Relaxed structures: TiCo2Al5

In TiCo2Al5, one Co atom in 8 was replaced by Ni or Ru. All runs used one cell of 32 atoms, in which the atoms and the lattice relaxed.

Ni substituting for Co in TiCo2Al5 (I4/mmm), 1 in 8, relaxed in r2SCAN:
32
Lattice="-1.9417 -1.9417 -7.1746 -0.0001 7.7669 0 7.7669 -0.0001 0" pbc="T T T"
Al -0.001 -0.001 -7.161
Al 3.884 -0.001 -7.166
Al -0.001 3.884 -7.166
Al 1.941 -0.005 -5.086
Al 5.826 0.001 -5.07
Al -0.005 1.941 -5.086
Al 3.889 1.943 -5.089
Al 1.943 3.889 -5.089
Al 5.824 3.882 -5.073
Al 0.001 5.826 -5.07
Al 3.882 5.824 -5.073
Ni 1.942 1.942 -3.677
Co 5.825 1.941 -3.694
Co 1.941 5.825 -3.694
Co 5.825 5.825 -3.698
Co 0.01 0.01 -3.476
Co 3.874 0.01 -3.478
Co 0.01 3.874 -3.478
Co 3.874 3.874 -3.477
Al 1.941 -0.027 -2.084
Al 5.825 -0.005 -2.108
Al -0.027 1.941 -2.084
Al 3.91 1.941 -2.085
Al 1.941 3.91 -2.085
Al 5.826 3.889 -2.109
Al -0.005 5.825 -2.108
Al 3.889 5.826 -2.109
Ti 0 0 -0.001
Ti 3.883 0.001 -0.012
Ti 0.001 3.883 -0.012
Ti 3.883 3.883 -0.013
Al 5.826 5.826 -0.008

Ni substituting for Co in TiCo2Al5 (I4/mmm), 1 in 8, relaxed in PBEsol:
32
Lattice="-1.9413 -1.9413 -7.1569 -0.0001 7.765 0.0001 7.765 -0.0001 0.0001" pbc="T T T"
Al 0 0 -7.146
Al 3.883 0 -7.149
Al 0 3.883 -7.149
Al 1.941 -0.005 -5.074
Al 5.824 0.001 -5.058
Al -0.005 1.941 -5.074
Al 3.887 1.942 -5.076
Al 1.942 3.887 -5.076
Al 5.823 3.881 -5.059
Al 0.001 5.824 -5.058
Al 3.881 5.823 -5.059
Ni 1.941 1.941 -3.669
Co 5.824 1.941 -3.69
Co 1.941 5.824 -3.69
Co 5.824 5.824 -3.696
Co 0.011 0.011 -3.462
Co 3.872 0.011 -3.464
Co 0.011 3.872 -3.464
Co 3.872 3.872 -3.463
Al 1.941 -0.026 -2.078
Al 5.824 -0.006 -2.104
Al -0.026 1.941 -2.078
Al 3.909 1.941 -2.079
Al 1.941 3.909 -2.079
Al 5.824 3.888 -2.104
Al -0.006 5.824 -2.104
Al 3.888 5.824 -2.104
Ti 0 0 -0.001
Ti 3.882 0 -0.013
Ti 0 3.882 -0.013
Ti 3.883 3.883 -0.013
Al 5.824 5.824 -0.006

Ni substituting for Co in TiCo2Al5 (I4/mmm), 1 in 8, relaxed in r2SCAN+rVV10:
32
Lattice="-1.9381 -1.9381 -7.1629 -0.0001 7.7523 0 7.7523 -0.0001 0" pbc="T T T"
Al 3.877 -0.001 -7.155
Al -0.001 3.877 -7.155
Al -0.001 -0.001 -7.149
Al 1.937 -0.005 -5.079
Al 5.815 0.001 -5.063
Al -0.005 1.937 -5.079
Al 3.881 1.939 -5.082
Al 1.939 3.881 -5.082
Al 5.813 3.875 -5.066
Al 0.001 5.815 -5.063
Al 3.875 5.813 -5.066
Ni 1.938 1.938 -3.669
Co 5.814 1.938 -3.686
Co 1.938 5.814 -3.686
Co 5.814 5.814 -3.69
Co 0.01 0.01 -3.471
Co 3.866 0.01 -3.474
Co 0.01 3.866 -3.474
Co 3.866 3.866 -3.473
Al 1.938 -0.027 -2.079
Al 5.814 -0.005 -2.103
Al -0.027 1.938 -2.079
Al 3.903 1.937 -2.08
Al 1.937 3.903 -2.08
Al 5.815 3.881 -2.104
Al -0.005 5.814 -2.103
Al 3.881 5.815 -2.104
Ti 0 0 -0.001
Ti 3.875 0.001 -0.012
Ti 0.001 3.875 -0.012
Ti 3.876 3.876 -0.013
Al 5.815 5.815 -0.008

Ni substituting for Co in TiCo2Al5 (I4/mmm), 1 in 8, relaxed in HSE06:
32
Lattice="-1.9333 -1.9333 -7.2015 -0.0002 7.733 0.0001 7.733 -0.0002 0.0001" pbc="T T T"
Al -0.002 -0.002 -7.191
Al 3.868 -0.002 -7.192
Al -0.002 3.868 -7.192
Al 1.932 -0.01 -5.099
Al 5.801 0.001 -5.077
Al -0.01 1.932 -5.099
Al 3.876 1.934 -5.103
Al 1.934 3.876 -5.103
Al 5.799 3.865 -5.081
Al 0.001 5.801 -5.077
Al 3.865 5.799 -5.081
Ni 1.934 1.934 -3.689
Co 5.799 1.933 -3.701
Co 1.933 5.799 -3.701
Co 5.799 5.799 -3.702
Co 0.01 0.01 -3.493
Co 3.856 0.01 -3.496
Co 0.01 3.856 -3.496
Co 3.856 3.856 -3.496
Al 1.933 -0.034 -2.098
Al 5.8 -0.005 -2.126
Al -0.034 1.933 -2.098
Al 3.9 1.932 -2.099
Al 1.932 3.9 -2.099
Al 5.8 3.871 -2.127
Al -0.005 5.8 -2.126
Al 3.871 5.8 -2.127
Ti 0 0 -0.003
Ti 3.866 0.001 -0.013
Ti 0.001 3.866 -0.013
Ti 3.866 3.866 -0.007
Al 5.801 5.801 -0.011

Ru substituting for Co in TiCo2Al5 (I4/mmm), 1 in 8, relaxed in r2SCAN:
32
Lattice="-1.9536 -1.9536 -7.1834 -0.0002 7.8147 0 7.8147 -0.0002 0" pbc="T T T"
Ti 1.957 1.957 -7.171
Ti 5.858 1.957 -7.18
Al 3.913 3.913 -7.174
Ti 1.957 5.858 -7.18
Al 1.954 -0.046 -5.1
Al 5.861 -0.011 -5.069
Al -0.046 1.954 -5.1
Al 3.953 1.952 -5.098
Al 5.862 3.918 -5.067
Al 1.952 3.953 -5.098
Al -0.011 5.861 -5.069
Al 3.918 5.862 -5.067
Ru 1.954 1.954 -3.725
Co 5.861 1.954 -3.694
Co 1.954 5.861 -3.694
Co 5.861 5.861 -3.687
Co -0.024 -0.024 -3.483
Co 3.932 -0.025 -3.477
Co -0.025 3.932 -3.477
Co 3.932 3.932 -3.48
Al 1.953 -0.023 -2.103
Al 5.862 -0.007 -2.102
Al -0.023 1.953 -2.103
Al 3.93 1.954 -2.102
Al 1.954 3.93 -2.102
Al 5.86 3.913 -2.101
Al -0.007 5.862 -2.102
Al 3.913 5.86 -2.101
Al 1.949 1.949 -0.029
Al 5.866 1.949 0.001
Al 1.949 5.866 0.001
Ti 7.811 7.811 -0.001

Ru substituting for Co in TiCo2Al5 (I4/mmm), 1 in 8, relaxed in PBEsol:
32
Lattice="-1.9517 -1.9517 -7.1723 -0.0001 7.8066 0 7.8066 -0.0001 0" pbc="T T T"
Ti 1.955 1.955 -7.159
Ti 5.852 1.955 -7.169
Al 3.909 3.909 -7.165
Ti 1.955 5.852 -7.169
Al 1.952 -0.047 -5.096
Al 5.855 -0.011 -5.061
Al -0.047 1.952 -5.096
Al 3.951 1.95 -5.094
Al 5.856 3.914 -5.06
Al 1.95 3.951 -5.094
Al -0.011 5.855 -5.061
Al 3.914 5.856 -5.06
Ru 1.952 1.952 -3.724
Co 5.855 1.952 -3.692
Co 1.952 5.855 -3.692
Co 5.855 5.855 -3.685
Co -0.022 -0.022 -3.473
Co 3.926 -0.023 -3.467
Co -0.023 3.926 -3.467
Co 3.926 3.926 -3.47
Al 1.951 -0.023 -2.098
Al 5.855 -0.006 -2.098
Al -0.023 1.951 -2.098
Al 3.925 1.952 -2.096
Al 1.952 3.925 -2.096
Al 5.854 3.909 -2.096
Al -0.006 5.855 -2.098
Al 3.909 5.854 -2.096
Al 1.947 1.947 -0.028
Al 5.86 1.946 0.001
Al 1.946 5.86 0.001
Ti 7.803 7.803 -0.001

Ru substituting for Co in TiCo2Al5 (I4/mmm), 1 in 8, relaxed in r2SCAN+rVV10:
32
Lattice="-1.9502 -1.9502 -7.1697 -0.0002 7.8011 0 7.8011 -0.0002 0" pbc="T T T"
Al 3.906 -0.005 -7.169
Ti 1.954 1.954 -7.157
Ti 5.848 1.954 -7.166
Al -0.005 3.906 -7.169
Al 3.906 3.906 -7.161
Ti 1.954 5.848 -7.166
Al 1.951 -0.046 -5.091
Al 5.851 -0.011 -5.06
Al 3.946 1.949 -5.09
Al -0.046 1.951 -5.091
Al 1.949 3.946 -5.09
Al 5.852 3.911 -5.059
Al -0.011 5.851 -5.06
Al 3.911 5.852 -5.059
Ru 1.95 1.95 -3.717
Co 5.85 1.95 -3.686
Co 1.95 5.85 -3.686
Co 5.85 5.85 -3.679
Co -0.024 -0.024 -3.477
Co 3.925 -0.025 -3.471
Co -0.025 3.925 -3.471
Co 3.925 3.925 -3.475
Al 1.95 -0.023 -2.098
Al 5.851 -0.007 -2.097
Al -0.023 1.95 -2.098
Al 3.923 1.951 -2.097
Al 1.951 3.923 -2.097
Al 5.85 3.907 -2.095
Al 3.907 5.85 -2.095
Al -0.007 5.851 -2.097
Al 1.945 1.945 -0.03
Ti 7.798 7.798 -0.001

Ru substituting for Co in TiCo2Al5 (I4/mmm), 1 in 8, relaxed in HSE06:
32
Lattice="-1.947 -1.947 -7.2152 -0.0004 7.7889 -0.0001 7.7889 -0.0004 -0.0001" pbc="T T T"
Al 3.901 -0.006 -7.214
Ti 1.951 1.951 -7.197
Ti 5.837 1.952 -7.207
Al -0.006 3.901 -7.214
Al 3.901 3.901 -7.205
Ti 1.952 5.837 -7.207
Ti 5.837 5.837 -7.213
Al 1.947 -0.048 -5.101
Al 5.842 -0.012 -5.068
Al -0.048 1.947 -5.101
Al 3.942 1.946 -5.1
Al 1.946 3.942 -5.1
Al 5.843 3.906 -5.067
Al -0.012 5.842 -5.068
Al 3.906 5.843 -5.067
Ru 1.948 1.948 -3.746
Co 5.841 1.947 -3.703
Co 1.947 5.841 -3.703
Co 5.841 5.841 -3.694
Co -0.027 -0.027 -3.505
Co 3.921 -0.027 -3.5
Co -0.027 3.921 -3.5
Co 3.921 3.921 -3.503
Al 1.947 -0.014 -2.136
Al 5.842 -0.004 -2.132
Al -0.014 1.947 -2.136
Al 3.908 1.947 -2.136
Al 1.947 3.908 -2.136
Al 5.841 3.898 -2.133
Al -0.004 5.842 -2.132
Al 3.898 5.841 -2.133
Al 1.941 1.941 -0.034
